Relaxed structures: GaAlBAs2P

The Al and Ga atoms of GaAlBAs2P were arranged in different patterns on the sites that they share. All patterns used one cell of 24 atoms with 8 of these sites, and the atoms and the lattice relaxed.

GaAlBAs2P (P1), relaxed in HSE06 (VASP):
24
Lattice="7.3932 0.0046 -0.0001 0.0046 7.4253 -0.0004 -1.8496 -1.8579 8.171" pbc="T T T"
P 0.001 1.856 1.062
As 3.698 1.859 1.115
As 0.004 5.569 1.115
P 3.7 5.571 1.062
Al 5.611 1.832 2.584
Al 1.785 1.885 2.584
Al 1.917 5.542 2.584
Al 5.484 5.6 2.584
As 1.848 0.001 4.056
As 5.545 0.004 4.123
As 1.85 3.714 4.123
As 5.547 3.716 4.056
Ga 0.028 -0.064 5.602
Ga 3.668 0.065 5.602
Ga 3.727 3.651 5.602
Ga -0.026 3.775 5.602
As 0.001 1.856 7.047
As 3.7 5.571 7.047
P 3.698 1.858 7.094
P 0.003 5.568 7.094
B -1.791 -1.799 8.163
B 5.487 1.801 8.163
B 1.908 1.916 8.163
B 1.793 5.511 8.162

GaAlBAs2P (started in P1), relaxed in PBEsol (VASP) (doubtful: it relaxed to a cell whose proportions differ from the given one's by over 8%):
{"group": "C2", "cell": {"a": 5.242, "b": 16.309, "c": 5.235, "beta": 90.29}, "sites": [["Al", "4c", 0.245, 0.908, 0.2358], ["As", "2a", 0, 0.1812, 0], ["As", "2a", 0, 0.5033, 0], ["As", "2b", 0, 0.3178, 0.5], ["As", "2b", 0, 0.9981, 0.5], ["B", "4c", 0.2329, 0.7493, 0.7499], ["Ga", "4c", 0.2454, 0.5933, 0.2639], ["P", "2a", 0, 0.8141, 0], ["P", "2b", 0, 0.6844, 0.5]]}

GaAlBAs2P (P1), relaxed in r2SCAN (VASP):
24
Lattice="7.4133 0.0053 0.0001 0.0053 7.4507 -0.0009 -1.8545 -1.865 8.1556" pbc="T T T"
P 0.002 1.863 1.066
As 3.708 1.866 1.121
As 0.004 5.588 1.121
P 3.711 5.591 1.066
Al 5.627 1.84 2.583
Al 1.79 1.893 2.584
Al 1.923 5.563 2.583
Al 5.499 5.621 2.583
As 1.853 0.002 4.049
As 5.562 3.73 4.049
As 5.56 0.005 4.118
As 1.856 3.728 4.117
Ga 0.028 -0.067 5.59
Ga 3.678 0.064 5.59
Ga 3.737 3.661 5.589
Ga -0.026 3.787 5.589
As 0.002 1.86 7.023
As 3.711 5.588 7.023
P 3.708 1.863 7.072
P 0.004 5.586 7.072
B -1.793 -1.803 8.146
B 5.5 1.804 8.145
B 1.917 1.925 8.145
B 1.796 5.527 8.145

GaAlBAs2P (P21), relaxed in HSE06 (VASP):
{"group": "P2_1", "cell": {"a": 5.24, "b": 5.234, "c": 8.588, "beta": 107.75}, "sites": [["Al", "2a", 0.097, 0.0124, 0.1837], ["As", "2a", 0.0677, 0.2505, 0.637], ["As", "2a", 0.2517, 0.7496, 0.0042], ["B", "2a", 0.2659, 0.5, 0.5001], ["Ga", "2a", 0.4118, 0.9873, 0.8144], ["P", "2a", 0.4334, 0.2497, 0.3692]]}

GaAlBAs2P (P21), relaxed in PBEsol (VASP) (doubtful: it relaxed to a cell whose proportions differ from the given one's by over 8%):
{"group": "P2_1", "cell": {"a": 5.239, "b": 5.232, "c": 8.571, "beta": 107.76}, "sites": [["Al", "2a", 0.097, 0.014, 0.1839], ["As", "2a", 0.0676, 0.25, 0.6365], ["As", "2a", 0.2538, 0.7494, 0.0053], ["B", "2a", 0.2672, 0.5002, 0.5003], ["Ga", "2a", 0.4112, 0.9855, 0.8135], ["P", "2a", 0.4342, 0.2503, 0.3705]]}

GaAlBAs2P (P21), relaxed in r2SCAN (VASP):
{"group": "P2_1", "cell": {"a": 5.255, "b": 5.249, "c": 8.576, "beta": 107.83}, "sites": [["Al", "2a", 0.0968, 0.0124, 0.1832], ["As", "2a", 0.0682, 0.2505, 0.638], ["As", "2a", 0.2521, 0.7494, 0.0044], ["B", "2a", 0.2668, 0.5001, 0.5002], ["Ga", "2a", 0.4116, 0.9872, 0.8147], ["P", "2a", 0.433, 0.2499, 0.3683]]}

GaAlBAs2P (P1), P1 order with 56% unlike pairs, relaxed in PBEsol (VASP) (doubtful: it relaxed to a cell whose proportions differ from the given one's by over 8%):
24
Lattice="7.3962 0.0242 -0.0012 -0.0139 7.415 -0.0012 -1.8469 -1.8611 8.1596" pbc="T T T"
P -0.009 1.853 1.043
P 3.692 5.569 1.032
As 3.702 1.869 1.097
As -0.015 5.56 1.096
Ga 1.779 1.907 2.546
Al 5.613 1.839 2.574
Al 1.912 5.534 2.555
Al 5.463 5.606 2.565
As 1.846 0.014 4.012
As 5.542 3.724 4.046
As 5.536 0.012 4.116
As 1.842 3.719 4.115
Al 0.033 -0.07 5.565
Ga 3.65 0.082 5.582
Ga 3.72 3.647 5.589
Ga -0.035 3.773 5.596
As -0.002 1.844 7.03
As 3.683 5.576 7.027
P 3.695 1.861 7.08
P -0.008 5.566 7.085
B -1.783 -1.797 8.142
B 5.48 1.806 8.14
B 1.908 1.92 8.137
B 1.774 5.503 8.142

GaAlBAs2P (P1), P1 order with 56% unlike pairs, relaxed in r2SCAN (VASP):
24
Lattice="7.4204 0.024 -0.0005 -0.0143 7.4387 -0.001 -1.8521 -1.8667 8.1612" pbc="T T T"
P -0.01 1.859 1.062
As 3.716 1.874 1.111
As -0.014 5.578 1.112
P 3.702 5.588 1.055
Ga 1.791 1.905 2.556
Al 5.626 1.851 2.58
Al 1.911 5.56 2.564
Al 5.487 5.621 2.572
As 1.85 0.01 4.025
As 5.56 3.737 4.046
As 5.56 0.014 4.105
As 1.849 3.734 4.106
Al 0.027 -0.064 5.562
Ga 3.672 0.075 5.575
Ga 3.729 3.662 5.581
Ga -0.032 3.779 5.587
As -0.002 1.85 7.02
As 3.697 5.591 7.017
P 3.707 1.867 7.068
P -0.008 5.585 7.07
B -1.79 -1.804 8.145
B 5.5 1.814 8.144
B 1.913 1.926 8.141
B 1.782 5.523 8.143

GaAlBAs2P (P1), P1 order with 50% unlike pairs, relaxed in HSE06 (VASP):
24
Lattice="7.4087 0.0236 -0.0001 -0.0146 7.4052 -0.0011 -1.8486 -1.8584 8.1756" pbc="T T T"
P -0.004 1.852 1.062
As 3.7 1.865 1.107
As -0.011 5.551 1.107
P 3.693 5.565 1.053
Ga 5.616 1.846 2.563
Ga 1.784 1.898 2.563
Al 1.906 5.533 2.566
Al 5.481 5.593 2.566
As 1.853 0.008 4.032
As 5.556 0.012 4.102
As 1.845 3.718 4.117
As 5.547 3.722 4.05
Al 0.029 -0.064 5.57
Al 3.676 0.077 5.571
Ga 3.724 3.644 5.598
Ga -0.036 3.761 5.597
As -0.003 1.838 7.044
As 3.692 5.574 7.041
P 3.7 1.85 7.095
P -0.011 5.562 7.091
B -1.791 -1.799 8.165
B 5.494 1.807 8.164
B 1.907 1.913 8.162
B 1.782 5.501 8.161

GaAlBAs2P (P1), P1 order with 50% unlike pairs, relaxed in PBEsol (VASP) (doubtful: it relaxed to a cell whose proportions differ from the given one's by over 8%):
24
Lattice="7.4069 0.0244 0.0001 -0.0138 7.4034 -0.0018 -1.8481 -1.859 8.1598" pbc="T T T"
P 3.693 5.562 1.037
P -0.004 1.853 1.052
As 3.7 1.868 1.103
As -0.011 5.546 1.099
Ga 5.62 1.845 2.553
Ga 1.778 1.912 2.551
Al 1.912 5.522 2.557
Al 5.474 5.594 2.558
As 1.854 0.016 4.006
As 5.546 3.717 4.043
As 5.556 0.018 4.096
As 1.845 3.715 4.125
Al 0.037 -0.071 5.558
Al 3.669 0.083 5.559
Ga 3.729 3.634 5.596
Ga -0.042 3.761 5.596
As -0.002 1.835 7.035
As 3.691 5.571 7.03
P 3.7 1.849 7.092
P -0.011 5.558 7.087
B -1.786 -1.796 8.15
B 5.489 1.802 8.149
B 1.912 1.917 8.145
B 1.777 5.494 8.144

GaAlBAs2P (P1), P1 order with 50% unlike pairs, relaxed in r2SCAN (VASP):
24
Lattice="7.4311 0.0243 -0.0003 -0.014 7.4276 -0.0012 -1.8546 -1.8643 8.1614" pbc="T T T"
P -0.002 1.858 1.067
As 3.713 1.872 1.115
As -0.011 5.566 1.114
P 3.705 5.581 1.058
Ga 1.792 1.906 2.56
Ga 5.636 1.855 2.561
Al 1.911 5.55 2.565
Al 5.498 5.612 2.565
As 1.859 0.011 4.023
As 5.562 3.733 4.044
As 5.573 0.015 4.094
As 1.849 3.729 4.112
Al 0.029 -0.064 5.556
Al 3.688 0.078 5.556
Ga 3.734 3.652 5.587
Ga -0.039 3.768 5.586
As -0.003 1.842 7.024
As 3.703 5.59 7.018
P 3.711 1.855 7.077
P -0.011 5.577 7.071
B 1.915 1.923 8.148
B 1.785 5.513 8.146
B -1.793 -1.803 8.15
B 5.508 1.811 8.151
